Computed properties of Sn4Te3S (Cmc21)

Sn4Te3S was modelled from SnS (Pnma) by replacing 75% of the S by Te in an ordered pattern.

Method
We optimised the atoms and lattice with plane-wave r2SCAN+rVV10 in VASP, keeping the symmetry. We then ran the hybrid HSE06 (VASP) on the result. For comparison we relaxed it with rev-vdW-DF2 (VASP).

Computing times, on virtual CPUs of a shared Intel Xeon server
Method | k-points | One run
r2SCAN+rVV10 (VASP) | 4×4×2 | 5.4 min on 12 CPUs
rev-vdW-DF2 (VASP) | 4×4×2 | 3.1 min on 4 CPUs
HSE06 (VASP) | 3×3×1 | 4.5 min on 16 CPUs
One run is the wall time to compute the 16-atom cell from scratch, at fixed geometry with those k-points, plus any analysis of its bands, orbitals and charges, which differs between methods.

Spin-orbit coupling is left out of the properties listed below, though the crystal holds Te. The formation energy's elemental references include the S8 molecule.

Structure
data_Sn4Te3S
_symmetry_space_group_name_H-M 'Cmc21'
_symmetry_Int_Tables_number 36
_cell_length_a 8.651
_cell_length_b 9.46
_cell_length_c 12.008
_cell_angle_alpha 90
_cell_angle_beta 90
_cell_angle_gamma 90
loop_
_atom_site_label
_atom_site_fract_x
_atom_site_fract_y
_atom_site_fract_z
Te1 0.2463 0.3766 0.3585
Te2 0 0.6368 0.1479
S1 0 0.1173 0.1493
Sn1 0.269 0.4373 0.1158
Sn2 0 0.6656 0.39
Sn3 0 0.1574 0.3643

Stability
Its r2SCAN+rVV10 energy of mixing from SnS and SnTe in the Pnma structure is +21 meV/atom.

Properties
Band gap (eV): r2SCAN+rVV10 gives 0.62, HSE06 gives 0.89, rev-vdW-DF2 gives 0.34
Formation energy (eV/atom): r2SCAN+rVV10 gives −0.320, rev-vdW-DF2 gives −0.339
Volume per atom (Å³): r2SCAN+rVV10 gives 30.71, rev-vdW-DF2 gives 30.62
Harmonic-mean electron mass (m_e): r2SCAN+rVV10 gives 0.192, rev-vdW-DF2 gives 0.177

In r2SCAN+rVV10 the gap is indirect; the valence edge is mainly Te p and Sn s; the conduction edge is mainly Sn p.